AgIn8 (I4/mmm)

The starting structure is a calculated one from the Alexandria database (agm003268444).

The geometry is from r2SCAN (VASP, 450 eV cutoff) under symmetry constraints. Values from PBEsol (VASP) and the machine-learned potential PET-OMAD-S follow a separate relaxation.

Computing times, on virtual CPUs of a shared Intel Xeon server
Method | k-points | One run
r2SCAN (VASP) | 8×8×8 | not given
r2SCAN (GPAW) | 8×8×8 | 6 min on 8 CPUs
PBEsol (VASP) | 8×8×8 | not given
OFR2 (VASP) | 8×8×8 | not given
PET-OMAD-S | n/a | under 1 s on 1 CPU
One run is the wall time to compute the 9-atom cell from scratch, at fixed geometry with those k-points, plus any analysis of its bands, orbitals and charges, which differs between methods.

The density of states is a broadened average over interpolated bands, and can be 20% or more from the value at the Fermi level itself.

Formation energy (eV/atom): r2SCAN gives 0.021, PBEsol gives 0.019, PET-OMAD-S gives 0.029
Volume per atom (Å³): r2SCAN gives 24.96, PBEsol gives 24.23, PET-OMAD-S gives 24.28
Density of states at E_F (states/eV per atom): r2SCAN gives 0.42, PBEsol gives 0.44

It has no band gap in r2SCAN, and the states at the Fermi level are mainly In p and In s.

At 0 K, PET-OMAD-S finds almost no stiffness against one strain. In r2SCAN it is unstable against its elements.

The crystal is tetragonal (I4/mmm). Its primitive cell in extended XYZ format, in Å:
9
Lattice="-4.9629 4.9629 2.2806 4.9629 -4.9629 2.2806 4.9629 4.9629 -2.2806" pbc="T T T"
Ag 0 0 0
In 3.378 3.378 0
In 1.585 1.585 2.281
In 1.585 -1.585 2.281
In -1.585 1.585 2.281
In 3.244 0 0
In 6.682 0 0
In 0 3.244 0
In 0 6.682 0